Relaxed structures: CoPdAgIn

Shear strain was applied to CoPdAgIn between [001] and [010]. The strain is the decrease of the right angle between them, in hundredths of a radian. Indices refer to the conventional cell of the ordered crystal (Pmmm). On the tetragonal axes of the simpler crystal in which Pd and Ag aren't told apart, [001] is of the type <100> and [010] is of the type <001>. Only the atoms relaxed in the strained cells.

CoPdAgIn (Pmmm), spin-polarized, relaxed in LDA (VASP) (doubtful: it relaxed to a cell whose proportions differ from the given one's by over 8%):
{"group": "Pmmm", "cell": {"a": 3.602, "b": 4.04, "c": 4.059}, "sites": [["Ag", "1f", 0.5, 0.5, 0], ["Co", "1g", 0, 0.5, 0.5], ["In", "1d", 0.5, 0, 0.5], ["Pd", "1a", 0, 0, 0]]}

CoPdAgIn (Pmmm), spin-polarized, relaxed in HISS (our DFT code):
{"group": "Pmmm", "cell": {"a": 3.939, "b": 3.94, "c": 4.246}, "sites": [["Ag", "1g", 0, 0.5, 0.5], ["Co", "1d", 0.5, 0, 0.5], ["In", "1f", 0.5, 0.5, 0], ["Pd", "1a", 0, 0, 0]]}

CoPdAgIn (Pmmm), spin-polarized, relaxed in vdW-DF-C09 (SIESTA) (doubtful: it relaxed to a cell whose proportions differ from the given one's by over 8%):
{"group": "Pmmm", "cell": {"a": 3.627, "b": 4.124, "c": 4.125}, "sites": [["Ag", "1f", 0.5, 0.5, 0], ["Co", "1g", 0, 0.5, 0.5], ["In", "1d", 0.5, 0, 0.5], ["Pd", "1a", 0, 0, 0]]}

CoPdAgIn (Pmmm), +1.5% shear strain between [001] and [010], spin-polarized, relaxed in r2SCAN (our DFT code):
{"group": "P2/m", "cell": {"a": 3.983, "b": 3.892, "c": 4.151, "beta": 90.86}, "sites": [["Ag", "1f", 0, 0.5, 0.5], ["Co", "1g", 0.5, 0, 0.5], ["In", "1e", 0.5, 0.5, 0], ["Pd", "1a", 0, 0, 0]]}

CoPdAgIn (Pmmm), +1.5% shear strain between [001] and [010], spin-polarized, relaxed in PBEsol (our DFT code) (doubtful: it relaxed to a cell whose proportions differ from the given one's by over 8%):
{"group": "P2/m", "cell": {"a": 4.072, "b": 3.667, "c": 4.087, "beta": 90.86}, "sites": [["Ag", "1f", 0, 0.5, 0.5], ["Co", "1g", 0.5, 0, 0.5], ["In", "1e", 0.5, 0.5, 0], ["Pd", "1a", 0, 0, 0]]}

CoPdAgIn (Pmmm), +1.5% shear strain between [001] and [010], spin-polarized, relaxed in LDA (VASP) (doubtful: it relaxed to a cell whose proportions differ from the given one's by over 8%):
{"group": "P2/m", "cell": {"a": 4.04, "b": 3.602, "c": 4.059, "beta": 90.86}, "sites": [["Ag", "1e", 0.5, 0.5, 0], ["Co", "1g", 0.5, 0, 0.5], ["In", "1f", 0, 0.5, 0.5], ["Pd", "1a", 0, 0, 0]]}

CoPdAgIn (Pmmm), +1.5% shear strain between [001] and [010], spin-polarized, relaxed in vdW-DF-C09 (SIESTA) (doubtful: it relaxed to a cell whose proportions differ from the given one's by over 8%):
{"group": "P2/m", "cell": {"a": 4.124, "b": 3.627, "c": 4.125, "beta": 90.86}, "sites": [["Ag", "1e", 0.5, 0.5, 0], ["Co", "1g", 0.5, 0, 0.5], ["In", "1f", 0, 0.5, 0.5], ["Pd", "1a", 0, 0, 0]]}

CoPdAgIn (Pmmm), +3% shear strain between [001] and [010], spin-polarized, relaxed in r2SCAN (our DFT code):
{"group": "P2/m", "cell": {"a": 3.984, "b": 3.892, "c": 4.151, "beta": 91.72}, "sites": [["Ag", "1f", 0, 0.5, 0.5], ["Co", "1g", 0.5, 0, 0.5], ["In", "1e", 0.5, 0.5, 0], ["Pd", "1a", 0, 0, 0]]}

CoPdAgIn (Pmmm), +3% shear strain between [001] and [010], spin-polarized, relaxed in PBEsol (our DFT code) (doubtful: it relaxed to a cell whose proportions differ from the given one's by over 8%):
{"group": "P2/m", "cell": {"a": 4.073, "b": 3.667, "c": 4.088, "beta": 91.72}, "sites": [["Ag", "1f", 0, 0.5, 0.5], ["Co", "1g", 0.5, 0, 0.5], ["In", "1e", 0.5, 0.5, 0], ["Pd", "1a", 0, 0, 0]]}

CoPdAgIn (Pmmm), +3% shear strain between [001] and [010], spin-polarized, relaxed in LDA (VASP) (doubtful: it relaxed to a cell whose proportions differ from the given one's by over 8%):
{"group": "P2/m", "cell": {"a": 4.04, "b": 3.602, "c": 4.06, "beta": 91.72}, "sites": [["Ag", "1e", 0.5, 0.5, 0], ["Co", "1g", 0.5, 0, 0.5], ["In", "1f", 0, 0.5, 0.5], ["Pd", "1a", 0, 0, 0]]}

CoPdAgIn (Pmmm), +3% shear strain between [001] and [010], spin-polarized, relaxed in vdW-DF-C09 (SIESTA) (doubtful: it relaxed to a cell whose proportions differ from the given one's by over 8%):
{"group": "P2/m", "cell": {"a": 4.125, "b": 3.627, "c": 4.125, "beta": 91.72}, "sites": [["Ag", "1e", 0.5, 0.5, 0], ["Co", "1g", 0.5, 0, 0.5], ["In", "1f", 0, 0.5, 0.5], ["Pd", "1a", 0, 0, 0]]}

CoPdAgIn (Pmmm), +4.5% shear strain between [001] and [010], spin-polarized, relaxed in r2SCAN (our DFT code):
{"group": "P2/m", "cell": {"a": 3.984, "b": 3.892, "c": 4.152, "beta": 92.58}, "sites": [["Ag", "1f", 0, 0.5, 0.5], ["Co", "1g", 0.5, 0, 0.5], ["In", "1e", 0.5, 0.5, 0], ["Pd", "1a", 0, 0, 0]]}

CoPdAgIn (Pmmm), +4.5% shear strain between [001] and [010], spin-polarized, relaxed in PBEsol (our DFT code) (doubtful: it relaxed to a cell whose proportions differ from the given one's by over 8%):
{"group": "P2/m", "cell": {"a": 4.073, "b": 3.667, "c": 4.088, "beta": 92.58}, "sites": [["Ag", "1f", 0, 0.5, 0.5], ["Co", "1g", 0.5, 0, 0.5], ["In", "1e", 0.5, 0.5, 0], ["Pd", "1a", 0, 0, 0]]}

CoPdAgIn (Pmmm), +4.5% shear strain between [001] and [010], spin-polarized, relaxed in LDA (VASP) (doubtful: it relaxed to a cell whose proportions differ from the given one's by over 8%):
{"group": "P2/m", "cell": {"a": 4.041, "b": 3.602, "c": 4.06, "beta": 92.58}, "sites": [["Ag", "1e", 0.5, 0.5, 0], ["Co", "1g", 0.5, 0, 0.5], ["In", "1f", 0, 0.5, 0.5], ["Pd", "1a", 0, 0, 0]]}

CoPdAgIn (Pmmm), +4.5% shear strain between [001] and [010], spin-polarized, relaxed in HISS (our DFT code):
{"group": "P2/m", "cell": {"a": 3.941, "b": 3.94, "c": 4.247, "beta": 92.58}, "sites": [["Ag", "1f", 0, 0.5, 0.5], ["Co", "1g", 0.5, 0, 0.5], ["In", "1e", 0.5, 0.5, 0], ["Pd", "1a", 0, 0, 0]]}

CoPdAgIn (Pmmm), +4.5% shear strain between [001] and [010], spin-polarized, relaxed in HSE06 (our DFT code):
{"group": "P2/m", "cell": {"a": 3.948, "b": 3.958, "c": 4.228, "beta": 92.58}, "sites": [["Ag", "1f", 0, 0.5, 0.5], ["Co", "1g", 0.5, 0, 0.5], ["In", "1e", 0.5, 0.5, 0], ["Pd", "1a", 0, 0, 0]]}

CoPdAgIn (Pmmm), +4.5% shear strain between [001] and [010], spin-polarized, relaxed in vdW-DF-C09 (SIESTA) (doubtful: it relaxed to a cell whose proportions differ from the given one's by over 8%):
{"group": "P2/m", "cell": {"a": 4.125, "b": 3.627, "c": 4.126, "beta": 92.58}, "sites": [["Ag", "1e", 0.5, 0.5, 0], ["Co", "1g", 0.5, 0, 0.5], ["In", "1f", 0, 0.5, 0.5], ["Pd", "1a", 0, 0, 0]]}
